Relaxed structures: HfZrTi2O8

In HfZrTi2O8, every Zr atom was replaced by V, Ge or Nb. Each began in the structure of HfZrTi2O8, and the atoms and the lattice relaxed within its symmetry.

HfZrTi2O8 (P422), unstable to distortion according to a learned potential, relaxed in PBEsol (VASP):
{"group": "P422", "cell": {"a": 5.048, "c": 4.861}, "sites": [["Hf", "1d", 0.5, 0.5, 0.5], ["O", "8p", 0.1962, 0.3065, 0.7447], ["Ti", "2e", 0, 0.5, 0], ["Zr", "1b", 0, 0, 0.5]]}

HfGeTi2O8 (P422), unstable to distortion according to a learned potential, relaxed in PBEsol (VASP):
{"group": "P422", "cell": {"a": 4.932, "c": 4.824}, "sites": [["Ge", "1b", 0, 0, 0.5], ["Hf", "1d", 0.5, 0.5, 0.5], ["O", "8p", 0.1954, 0.2937, 0.7413], ["Ti", "2e", 0, 0.5, 0]]}

HfGeTi2O8 (P422), held on the lattice of HfZrTi2O8, relaxed in PBEsol (VASP):
{"group": "P422", "cell": {"a": 5.048, "c": 4.861}, "sites": [["Ge", "1b", 0, 0, 0.5], ["Hf", "1d", 0.5, 0.5, 0.5], ["O", "8p", 0.1928, 0.2989, 0.7407], ["Ti", "2e", 0, 0.5, 0]]}
